Tetragonal MnPt2 from first principles

The starting structure is a calculated one from the Alexandria database (agm003210948).

Method
We optimised the atoms and lattice with plane-wave PBEsol in VASP, keeping the symmetry. For comparison we relaxed it with the machine-learned potential MACE-MPA-0.

Computing times, on virtual CPUs of a shared Intel Xeon server
Method | k-points | One run
PBEsol (VASP) | 8×8×8 | 2.7 min on 8 CPUs
r2SCAN (VASP) | 8×8×8 | 3.6 min on 12 CPUs
OFR2 (VASP) | 8×8×8 | 2.4 min on 12 CPUs
MACE-MPA-0 | n/a | under 1 s on 1 CPU
One run is the wall time to compute the 12-atom cell from scratch, at fixed geometry with those k-points, plus any analysis of its bands, orbitals and charges, which differs between methods.

The formation energy's elemental references include antiferromagnetic fcc Mn. The density of states is a broadened average over interpolated bands, and can be 20% or more from the value at the Fermi level itself. Bulk MnPt2 was computed with one antiparallel order, which can lower its symmetry. At its relaxed geometry under PBEsol, the parallel order ends about 170 meV per magnetic atom higher, and no other order was tried.

Structure
The crystal is tetragonal (I41/amd). Its primitive cell in fractional coordinates:
a, b, c = 3.851, 3.851, 11.924 Å; α, β, γ = 99.29°, 80.71°, 90°
Mn 0.9165 0.0835 0.167
Mn 0.8335 0.6665 0.333
Mn 0.6665 0.8335 0.667
Mn 0.0835 0.9165 0.833
Pt 0.7482 0.2518 0.5035
Pt 0.0018 0.4982 0.9965
Pt 0.4982 0.0018 0.0035
Pt 0.2518 0.7482 0.4965
Pt 0.4154 0.5846 0.1693
Pt 0.3346 0.1654 0.3307
Pt 0.1654 0.3346 0.6693
Pt 0.5846 0.4154 0.8307

Properties
Property | Method and value
Formation energy (eV/atom) | PBEsol gives −0.349, MACE-MPA-0 gives −0.373
Volume per atom (Å³) | PBEsol gives 14.35, MACE-MPA-0 gives 15.31
Bulk modulus (GPa) | MACE-MPA-0 gives 193
Density of states within 0.4 eV of E_F (states/eV per atom) | PBEsol gives 0.68

It has no band gap in PBEsol, and the states at the Fermi level are mainly Pt d and Mn d. r2SCAN in the program VASP disagrees on the density of states within 0.4 eV of E_F, giving 0.49 states/eV per atom.

Experiment
A sample of this composition has been made, with a cell that fits Fm-3m (quoted by crystallography.io entry 1523340, from J. Magn. Magn. Mater. 38, 1-22, 1983).

Stability
At 0 K, MACE-MPA-0 finds no imaginary vibration in a supercell of 48 atoms.